Relaxed structures: PbZrO3

In PbZrO3, one O atom in 24 (site 5 of 5) was replaced by P or S. All runs used one cell of 40 atoms, in which the atoms and the lattice relaxed.

P substituting for O (site 5 of 5) in PbZrO3 (Pbam), 1 in 24, spin-polarized, relaxed in HSE06:
40
Lattice="-6.0589 -0.2022 -0.0033 -0.0045 -0.004 -8.2319 -0.4064 -12.0646 -0.0055" pbc="T T T"
O -1.803 -4.527 -8.209
O -5.017 -1.622 -8.228
O -3.35 -9.177 -6.373
P -0.351 -8.907 -6.338
O -0.422 -2.794 -6.253
Zr -2.283 -10.85 -6.216
Zr -4.42 -7.396 -6.178
Zr -1.435 -4.641 -6.169
O -3.416 -3.324 -6.198
Zr -4.66 -1.707 -6.201
O -5.799 -5.867 -6.082
O -3.25 -0.24 -6.039
O -2.78 -6.196 -5.917
O -0.153 -0.026 -5.785
Pb -5.629 -10.886 -4.21
Pb -4.198 -4.478 -4.203
Pb -1.296 -1.774 -4.217
O -2 -10.421 -4.081
O -4.32 -7.697 -4.07
O -1.71 -4.251 -4.115
O -4.925 -2.058 -4.11
Pb -1.975 -7.895 -3.989
O -0.506 -11.989 -2.346
O -3.235 -0.238 -2.181
Zr -2.267 -10.929 -2.07
Zr -4.701 -7.589 -2.056
O -2.887 -6.166 -2.113
O -5.988 -6.028 -2.083
Zr -1.507 -4.594 -2.082
Zr -4.679 -1.715 -2.06
O -3.366 -3.274 -1.972
O -0.36 -2.835 -1.915
O -6.11 -9.041 -1.779
O -3.074 -9.042 -1.81
Pb -1.887 -7.67 -0.347
Pb -5.496 -10.614 -0.18
Pb -4.244 -4.632 -0.115
O -1.797 -11.01 -0.031
O -4.273 -7.191 -0.008
Pb -1.351 -1.848 -0.011

P substituting for O (site 5 of 5) in PbZrO3 (Pbam), 1 in 24, spin-polarized, relaxed in PBEsol:
40
Lattice="-5.9597 -0.1761 -0.0032 -0.0047 0.0057 -8.2043 -0.3506 -11.9803 0.0086" pbc="T T T"
O -1.812 -4.669 -8.182
O -4.913 -1.483 -8.201
O -3.36 -9.166 -6.429
P -0.363 -8.806 -6.371
O -0.434 -2.739 -6.278
Zr -2.163 -10.766 -6.159
Zr -1.444 -4.554 -6.151
O -3.38 -3.368 -6.233
Zr -4.59 -1.702 -6.166
Zr -4.342 -7.323 -6.148
O -5.655 -5.745 -6.026
O -3.123 -0.293 -5.97
O -2.634 -6.247 -5.823
O -0.097 -0.01 -5.719
Pb -5.378 -10.674 -4.196
O -1.925 -10.288 -4.068
O -4.268 -7.727 -4.064
Pb -4.201 -4.479 -4.109
O -1.689 -4.176 -4.1
O -4.796 -2.08 -4.086
Pb -1.3 -1.683 -4.14
Pb -1.831 -7.702 -3.984
O -0.353 -11.874 -2.387
O -2.878 -6.133 -2.231
O -3.058 -0.223 -2.188
Zr -4.613 -7.56 -2.06
O -5.914 -6 -2.116
Zr -1.51 -4.524 -2.061
Zr -4.558 -1.644 -2.05
Zr -2.08 -10.748 -2.046
O -3.283 -3.239 -1.92
O -0.34 -2.795 -1.883
O -6.057 -9.048 -1.804
O -3.071 -9.002 -1.672
Pb -1.8 -7.508 -0.313
Pb -5.226 -10.53 -0.141
Pb -4.297 -4.574 -0.074
O -1.664 -11.055 0.003
O -4.203 -7.055 -0.003
Pb -1.378 -1.68 -0.026

P substituting for O (site 5 of 5) in PbZrO3 (Pbam), 1 in 24, spin-polarized, relaxed in r2SCAN:
40
Lattice="-6.0397 -0.1945 -0.0013 -0.002 0.0002 -8.2445 -0.3903 -12.0473 0.0007" pbc="T T T"
O -1.833 -4.636 -8.22
O -4.994 -1.559 -8.238
O -3.406 -9.218 -6.461
P -0.377 -8.865 -6.376
O -0.436 -2.773 -6.286
Zr -2.248 -10.823 -6.207
Zr -4.406 -7.397 -6.186
Zr -1.446 -4.615 -6.181
O -3.425 -3.372 -6.235
Zr -4.642 -1.705 -6.199
O -5.756 -5.829 -6.072
O -3.175 -0.295 -6.022
O -2.72 -6.252 -5.866
O -0.107 -0.012 -5.769
Pb -5.553 -10.803 -4.193
Pb -4.225 -4.488 -4.173
Pb -1.304 -1.733 -4.206
O -1.982 -10.38 -4.09
O -4.306 -7.745 -4.079
O -1.711 -4.223 -4.121
O -4.886 -2.086 -4.11
Pb -1.919 -7.756 -3.992
O -0.441 -11.954 -2.38
O -2.886 -6.179 -2.195
O -3.172 -0.229 -2.198
Zr -2.204 -10.863 -2.069
Zr -4.685 -7.593 -2.065
O -5.988 -6.034 -2.115
Zr -1.518 -4.559 -2.075
Zr -4.643 -1.688 -2.061
O -3.342 -3.268 -1.951
O -0.353 -2.819 -1.899
O -6.109 -9.068 -1.79
O -3.09 -9.04 -1.734
Pb -1.86 -7.595 -0.339
Pb -5.402 -10.591 -0.149
Pb -4.297 -4.605 -0.075
O -1.741 -11.081 -0.016
O -4.253 -7.12 -0.007
Pb -1.362 -1.74 -0.012

P substituting for O (site 5 of 5) in PbZrO3 (Pbam), 1 in 24, spin-polarized, relaxed in r2SCAN+rVV10:
40
Lattice="-5.9878 -0.1813 -0.0001 -0.0004 0.0055 -8.2189 -0.3627 -11.9821 0.0086" pbc="T T T"
O -1.824 -4.669 -8.194
O -4.938 -1.499 -8.212
O -3.428 -9.211 -6.463
P -0.399 -8.781 -6.38
O -0.437 -2.74 -6.279
Zr -2.196 -10.754 -6.17
Zr -4.36 -7.356 -6.16
Zr -1.442 -4.569 -6.162
O -3.402 -3.383 -6.231
Zr -4.601 -1.693 -6.175
O -5.682 -5.766 -6.04
O -3.096 -0.331 -5.975
O -2.658 -6.25 -5.832
O -0.435 -11.974 -5.727
Pb -5.43 -10.695 -4.162
Pb -1.306 -1.682 -4.172
O -1.934 -10.287 -4.074
O -4.267 -7.735 -4.067
Pb -4.223 -4.469 -4.144
O -1.695 -4.19 -4.107
O -4.818 -2.082 -4.094
Pb -1.846 -7.668 -3.978
O -0.377 -11.883 -2.401
O -2.886 -6.143 -2.209
O -3.096 -0.206 -2.206
Zr -4.642 -7.565 -2.063
O -5.958 -6.018 -2.111
Zr -1.514 -4.512 -2.066
Zr -4.579 -1.649 -2.051
Zr -2.109 -10.752 -2.047
O -3.293 -3.237 -1.924
O -0.333 -2.8 -1.883
O -6.075 -9.065 -1.8
O -3.077 -8.993 -1.68
Pb -1.826 -7.487 -0.335
Pb -5.269 -10.511 -0.109
Pb -4.308 -4.577 -0.07
O -1.686 -11.061 0.001
O -4.212 -7.064 -0.002
Pb -1.371 -1.679 -0.017

S substituting for O (site 5 of 5) in PbZrO3 (Pbam), 1 in 24, relaxed in HSE06:
40
Lattice="-6.0669 -0.1519 -0.0075 -0.0103 -0.0034 -8.2012 -0.3046 -11.9852 -0.0051" pbc="T T T"
O -1.796 -4.542 -8.191
O -4.999 -1.515 -8.206
O -3.196 -9.022 -6.511
S -6.288 -9.057 -6.286
O -0.378 -2.779 -6.258
Zr -2.163 -10.726 -6.178
O -3.376 -3.24 -6.229
Zr -4.636 -1.661 -6.174
Zr -4.424 -7.348 -6.134
O -5.817 -5.831 -6.055
Zr -1.406 -4.598 -6.143
O -3.273 -0.136 -6.022
O -2.814 -6.117 -5.897
O -0.158 -0.01 -5.787
Pb -5.447 -10.752 -4.216
Pb -1.252 -1.73 -4.184
O -1.882 -10.304 -4.092
O -4.306 -7.709 -4.076
Pb -4.149 -4.471 -4.079
O -1.696 -4.19 -4.111
O -4.905 -1.965 -4.1
Pb -1.956 -7.736 -3.889
O -0.384 -11.921 -2.311
O -2.958 -6.049 -2.256
O -6.017 -6.006 -2.187
Zr -2.104 -10.782 -2.072
Zr -1.481 -4.588 -2.069
Zr -4.639 -1.647 -2.058
O -3.204 -0.156 -2.14
Zr -4.711 -7.552 -2.036
O -3.338 -3.208 -1.973
O -0.32 -2.833 -1.904
O -6.069 -9.039 -1.793
O -3.034 -8.951 -1.814
Pb -5.357 -10.595 -0.185
Pb -1.927 -7.732 -0.124
Pb -4.203 -4.558 -0.062
O -1.641 -10.853 -0.021
O -4.308 -7.115 -0.023
Pb -1.303 -1.796 -0.025

S substituting for O (site 5 of 5) in PbZrO3 (Pbam), 1 in 24, relaxed in PBEsol:
40
Lattice="-5.9865 -0.1347 -0.0074 -0.0103 0.003 -8.1685 -0.2686 -11.9067 0.0043" pbc="T T T"
O -1.809 -4.644 -8.153
O -3.167 -8.989 -6.57
S -0.226 -8.818 -6.274
O -0.384 -2.731 -6.286
O -3.344 -3.274 -6.243
Zr -2.074 -10.643 -6.132
Zr -4.346 -7.299 -6.107
Zr -1.412 -4.521 -6.121
Zr -4.591 -1.654 -6.142
O -5.686 -5.725 -5.995
O -3.209 -0.147 -5.947
O -2.688 -6.158 -5.799
O -0.122 -0.002 -5.711
Pb -5.227 -10.607 -4.177
O -1.845 -10.173 -4.075
O -4.257 -7.754 -4.063
Pb -4.183 -4.465 -4.057
O -1.674 -4.124 -4.089
O -4.808 -2.011 -4.076
Pb -1.262 -1.649 -4.095
Pb -1.839 -7.6 -3.91
O -0.28 -11.831 -2.376
O -2.946 -6.043 -2.286
O -5.955 -5.97 -2.228
O -3.072 -0.139 -2.15
Zr -1.949 -10.614 -2.049
Zr -4.65 -7.522 -2.041
Zr -1.497 -4.53 -2.049
Zr -4.538 -1.603 -2.047
O -3.257 -3.179 -1.913
O -0.302 -2.801 -1.861
O -6.062 -9.036 -1.811
O -3.048 -8.919 -1.705
Pb -5.128 -10.516 -0.136
Pb -1.856 -7.584 -0.126
Pb -4.262 -4.52 -0.053
O -1.536 -10.898 0.003
O -4.28 -7.005 -0.023
Pb -1.342 -1.66 -0.046
O -4.911 -1.379 -0.007

S substituting for O (site 5 of 5) in PbZrO3 (Pbam), 1 in 24, relaxed in r2SCAN+rVV10:
40
Lattice="-5.9899 -0.1301 -0.0063 -0.0087 0.0004 -8.1892 -0.2591 -11.93 0.0005" pbc="T T T"
O -1.821 -4.653 -8.174
O -3.153 -9.001 -6.591
S -0.207 -8.851 -6.302
O -0.381 -2.74 -6.303
Zr -2.065 -10.659 -6.154
O -3.348 -3.281 -6.25
Zr -4.59 -1.653 -6.158
Zr -4.354 -7.313 -6.123
Zr -1.415 -4.528 -6.137
O -5.697 -5.742 -6.009
O -3.206 -0.147 -5.964
O -2.688 -6.176 -5.817
O -0.121 -0.012 -5.715
Pb -5.21 -10.637 -4.189
O -1.84 -10.188 -4.088
O -4.244 -7.766 -4.071
Pb -4.19 -4.454 -4.066
O -1.676 -4.145 -4.099
O -4.805 -2.011 -4.085
Pb -1.263 -1.645 -4.104
Pb -1.837 -7.585 -3.932
O -0.272 -11.868 -2.397
O -2.936 -6.065 -2.296
O -5.957 -5.984 -2.22
O -3.066 -0.137 -2.159
Zr -1.932 -10.623 -2.06
Zr -1.49 -4.533 -2.054
Zr -4.531 -1.596 -2.052
Zr -4.646 -7.534 -2.049
O -3.266 -3.193 -1.928
O -0.304 -2.801 -1.863
O -6.058 -9.063 -1.811
O -3.047 -8.939 -1.694
Pb -5.103 -10.521 -0.148
Pb -1.861 -7.588 -0.131
Pb -4.266 -4.523 -0.055
O -1.516 -10.926 0
O -4.274 -7.012 -0.021
Pb -1.331 -1.655 -0.046
O -4.912 -1.386 -0.008
